Relaxed structures: TaVRh6

In TaVRh6, one Ta atom in 4 was replaced by Ti or Hf. All runs used one cell of 32 atoms, in which the atoms and the lattice relaxed.

TaVRh6 (P4/mmm), relaxed in r2SCAN+D3(BJ)-ATM:
{"group": "P4/mmm", "cell": {"a": 5.398, "c": 3.808}, "sites": [["Rh", "2f", 0, 0.5, 0], ["Rh", "4k", 0.2546, 0.2546, 0.5], ["Ta", "1a", 0, 0, 0], ["V", "1c", 0.5, 0.5, 0]]}

TaVRh6 (P4/mmm), relaxed in HSE12s:
{"group": "P4/mmm", "cell": {"a": 5.367, "c": 3.784}, "sites": [["Rh", "2f", 0, 0.5, 0], ["Rh", "4k", 0.2547, 0.2547, 0.5], ["Ta", "1a", 0, 0, 0], ["V", "1c", 0.5, 0.5, 0]]}

TaVRh6 (P4/mmm), relaxed in HSE06:
{"group": "P4/mmm", "cell": {"a": 5.383, "c": 3.795}, "sites": [["Rh", "2f", 0, 0.5, 0], ["Rh", "4k", 0.2549, 0.2549, 0.5], ["Ta", "1a", 0, 0, 0], ["V", "1c", 0.5, 0.5, 0]]}

Ti substituting for Ta in TaVRh6 (P4/mmm), 1 in 4, relaxed in r2SCAN:
{"group": "I4/mmm", "cell": {"a": 7.636, "c": 15.238}, "sites": [["Rh", "8f", 0.25, 0.25, 0.25], ["Rh", "8h", 0.2492, 0.2492, 0], ["Rh", "16n", 0, 0.2542, 0.1248], ["Rh", "16n", 0, 0.2546, 0.3751], ["Ta", "2b", 0, 0, 0.5], ["Ta", "4e", 0, 0, 0.2496], ["Ti", "2a", 0, 0, 0], ["V", "4c", 0, 0.5, 0], ["V", "4d", 0, 0.5, 0.25]]}

Ti substituting for Ta in TaVRh6 (P4/mmm), 1 in 4, relaxed in PBEsol:
{"group": "I4/mmm", "cell": {"a": 7.599, "c": 15.163}, "sites": [["Rh", "8f", 0.25, 0.25, 0.25], ["Rh", "8h", 0.249, 0.249, 0], ["Rh", "16n", 0, 0.2541, 0.1248], ["Rh", "16n", 0, 0.2547, 0.3752], ["Ta", "2b", 0, 0, 0.5], ["Ta", "4e", 0, 0, 0.2496], ["Ti", "2a", 0, 0, 0], ["V", "4c", 0, 0.5, 0], ["V", "4d", 0, 0.5, 0.25]]}

Ti substituting for Ta in TaVRh6 (P4/mmm), 1 in 4, relaxed in r2SCAN+D3(BJ)-ATM:
{"group": "I4/mmm", "cell": {"a": 7.622, "c": 15.21}, "sites": [["Rh", "8f", 0.25, 0.25, 0.25], ["Rh", "8h", 0.2491, 0.2491, 0], ["Rh", "16n", 0, 0.2542, 0.1248], ["Rh", "16n", 0, 0.2547, 0.3752], ["Ta", "2b", 0, 0, 0.5], ["Ta", "4e", 0, 0, 0.2496], ["Ti", "2a", 0, 0, 0], ["V", "4c", 0, 0.5, 0], ["V", "4d", 0, 0.5, 0.25]]}

Ti substituting for Ta in TaVRh6 (P4/mmm), 1 in 4, relaxed in HSE12s:
{"group": "I4/mmm", "cell": {"a": 7.574, "c": 15.123}, "sites": [["Rh", "8f", 0.25, 0.25, 0.25], ["Rh", "8h", 0.2492, 0.2492, 0], ["Rh", "16n", 0, 0.2544, 0.1248], ["Rh", "16n", 0, 0.255, 0.3751], ["Ta", "2b", 0, 0, 0.5], ["Ta", "4e", 0, 0, 0.2495], ["Ti", "2a", 0, 0, 0], ["V", "4c", 0, 0.5, 0], ["V", "4d", 0, 0.5, 0.25]]}

Ti substituting for Ta in TaVRh6 (P4/mmm), 1 in 4, relaxed in HSE06:
{"group": "I4/mmm", "cell": {"a": 7.598, "c": 15.164}, "sites": [["Rh", "8f", 0.25, 0.25, 0.25], ["Rh", "8h", 0.2492, 0.2492, 0], ["Rh", "16n", 0, 0.2546, 0.1248], ["Rh", "16n", 0, 0.2551, 0.3751], ["Ta", "2b", 0, 0, 0.5], ["Ta", "4e", 0, 0, 0.2495], ["Ti", "2a", 0, 0, 0], ["V", "4c", 0, 0.5, 0], ["V", "4d", 0, 0.5, 0.25]]}

Hf substituting for Ta in TaVRh6 (P4/mmm), 1 in 4, relaxed in r2SCAN:
{"group": "I4/mmm", "cell": {"a": 7.665, "c": 15.269}, "sites": [["Hf", "2a", 0, 0, 0], ["Rh", "8f", 0.25, 0.25, 0.25], ["Rh", "8h", 0.2474, 0.2474, 0.5], ["Rh", "16n", 0, 0.2535, 0.3746], ["Rh", "16n", 0, 0.258, 0.1263], ["Ta", "2b", 0, 0, 0.5], ["Ta", "4e", 0, 0, 0.2488], ["V", "4c", 0, 0.5, 0], ["V", "4d", 0, 0.5, 0.25]]}

Hf substituting for Ta in TaVRh6 (P4/mmm), 1 in 4, relaxed in PBEsol:
{"group": "I4/mmm", "cell": {"a": 7.628, "c": 15.193}, "sites": [["Hf", "2a", 0, 0, 0], ["Rh", "8f", 0.25, 0.25, 0.25], ["Rh", "8h", 0.2475, 0.2475, 0.5], ["Rh", "16n", 0, 0.2536, 0.3746], ["Rh", "16n", 0, 0.258, 0.1263], ["Ta", "2b", 0, 0, 0.5], ["Ta", "4e", 0, 0, 0.2488], ["V", "4c", 0, 0.5, 0], ["V", "4d", 0, 0.5, 0.25]]}

Hf substituting for Ta in TaVRh6 (P4/mmm), 1 in 4, relaxed in r2SCAN+D3(BJ)-ATM:
{"group": "I4/mmm", "cell": {"a": 7.651, "c": 15.241}, "sites": [["Hf", "2a", 0, 0, 0], ["Rh", "8f", 0.25, 0.25, 0.25], ["Rh", "8h", 0.2474, 0.2474, 0.5], ["Rh", "16n", 0, 0.2535, 0.3746], ["Rh", "16n", 0, 0.258, 0.1263], ["Ta", "2b", 0, 0, 0.5], ["Ta", "4e", 0, 0, 0.2488], ["V", "4c", 0, 0.5, 0], ["V", "4d", 0, 0.5, 0.25]]}

Hf substituting for Ta in TaVRh6 (P4/mmm), 1 in 4, relaxed in HSE12s:
{"group": "I4/mmm", "cell": {"a": 7.605, "c": 15.161}, "sites": [["Hf", "2a", 0, 0, 0], ["Rh", "8f", 0.25, 0.25, 0.25], ["Rh", "8h", 0.2472, 0.2472, 0.5], ["Rh", "16n", 0, 0.2538, 0.3747], ["Rh", "16n", 0, 0.2583, 0.1264], ["Ta", "2b", 0, 0, 0.5], ["Ta", "4e", 0, 0, 0.2489], ["V", "4c", 0, 0.5, 0], ["V", "4d", 0, 0.5, 0.25]]}

Hf substituting for Ta in TaVRh6 (P4/mmm), 1 in 4, relaxed in HSE06:
{"group": "I4/mmm", "cell": {"a": 7.628, "c": 15.201}, "sites": [["Hf", "2a", 0, 0, 0], ["Rh", "8f", 0.25, 0.25, 0.25], ["Rh", "8h", 0.2473, 0.2473, 0.5], ["Rh", "16n", 0, 0.2539, 0.3747], ["Rh", "16n", 0, 0.2584, 0.1264], ["Ta", "2b", 0, 0, 0.5], ["Ta", "4e", 0, 0, 0.2488], ["V", "4c", 0, 0.5, 0], ["V", "4d", 0, 0.5, 0.25]]}
